CaTiO2F2 (R3m)

The starting structure is that of LaOF (R-3m), with La replaced by equal parts of Ca and Ti in one ordered arrangement.

Structure relaxed by PBEsol in the program Quantum ESPRESSO. Also run on that structure: r2SCAN (GPAW). Relaxed separately: the machine-learned potential SevenNet-0.

Computing times, on virtual CPUs of a shared server
Method | k-points | One run
PBEsol (Quantum ESPRESSO) | 8×8×8 | 1.9 min on 1 CPU
r2SCAN (GPAW) | 8×8×8 | not given
SevenNet-0 | n/a | under 1 s on 1 CPU
One run is the wall time to compute the 6-atom cell from scratch, at fixed geometry with those k-points, plus any analysis of its bands, orbitals and charges, which differs between methods.

A machine-learned potential finds that this structure, once disturbed, distorts and gains at least 136 meV per atom. In PBEsol, the conduction edge lies off the points of symmetry and was only roughly located, which at times puts the electron mass 10% or more off.

Property | Method and value
Band gap (eV) | PBEsol gives 2.82, r2SCAN gives 3.18
Formation energy (eV/atom) | PBEsol gives −3.318, SevenNet-0 gives −3.241
Volume per atom (Å³) | PBEsol gives 11.10, SevenNet-0 gives 11.52
Bulk modulus (GPa) | SevenNet-0 gives 126
Harmonic-mean electron mass (m_e) | PBEsol gives 4.035

In PBEsol the gap is indirect; the valence edge is mainly O p; the conduction edge is mainly Ti d.

At 0 K, SevenNet-0 finds it unstable, with imaginary vibration in a supercell of 48 atoms (down to 108i cm⁻¹).

The crystal is trigonal, R3m (No. 160, hexagonal axes), with a = 3.572 Å, c = 18.075 Å. Its sites are O 3a (0, 0, 0.6073), 3a (0, 0, 0.3610); F 3a (0, 0, 0.8830), 3a (0, 0, 0.1371); Ca 3a (0, 0, 0.7481); Ti 3a (0, 0, 0.2635). Ca has 4 F at 2.29 to 2.44 and 4 O at 2.28 to 2.55 Å; Ti has 4 F at 2.23 to 2.28 and 4 O at 1.76 to 2.07 Å.